Relaxed structures: K2Au2GeSe4

Films of K2Au2GeSe4 were cut with (001) or (010) faces. Each has the bulk's composition, and bare surfaces. Indices refer to the conventional cell of the ordered crystal (Fddd). The in-plane lattice was held at the bulk's, and all atoms relaxed.

The (001) surface of K2Au2GeSe4 (Fddd), 11.8 Å film, relaxed in PBE:
18
Lattice="6.5117 0 0 -3.2558 6.9924 0 0 0 22.0965" pbc="T T F"
Au 3.256 0 6.568
Se 1.314 1.482 6.693
K -1.628 3.496 6.712
Se 1.942 5.511 6.693
Ge 0 0 8.064
Se 5.227 1.458 9.511
Se -1.971 5.534 9.511
Au 3.256 0 9.674
K 1.628 3.496 9.721
K 0 0 12.376
Au -1.628 3.496 12.422
Se 2.913 2.038 12.585
Se 0.343 4.955 12.585
Ge 1.628 3.496 14.032
K 3.256 0 15.385
Se 0.314 2.014 15.403
Se 2.942 4.978 15.403
Au -1.628 3.496 15.528

The (010) surface of K2Au2GeSe4 (Fddd), 14.0 Å film, relaxed in PBE:
36
Lattice="12.2104 0.0001 0 -1.7363 6.2759 0 0 0 26.4298" pbc="T T F"
Se 4.318 0.833 6.581
Se 6.156 5.443 6.581
Ge 6.105 0 7.95
Au 3.755 2.683 8.073
Au 6.719 3.593 8.073
K 9.94 1.143 8.271
K 0.534 5.133 8.271
Se 7.005 1.629 9.523
Se 3.469 4.647 9.523
Se 1.001 1.641 9.919
Se 9.473 4.635 9.919
Ge 0 0 11.397
K 4.135 1.202 11.421
Au 9.832 2.722 11.425
Au 0.642 3.554 11.425
K 6.339 5.074 11.421
Se 10.492 0.851 12.868
Se -0.018 5.425 12.868
Se 6.956 2.287 13.562
Se 3.519 3.989 13.562
Au 7.615 0.416 15.005
K 1.102 1.936 15.009
Ge 5.237 3.138 15.033
K 9.372 4.34 15.009
Au 2.859 5.86 15.005
Se 4.236 1.497 16.51
Se 6.238 4.779 16.51
Se 10.442 1.509 16.906
Se 0.032 4.767 16.906
K 7.507 1.995 18.159
K 2.967 4.281 18.159
Au 1.482 0.455 18.357
Au 8.992 5.821 18.357
Ge -0.868 3.138 18.48
Se 0.919 2.305 19.848
Se 9.555 3.971 19.848
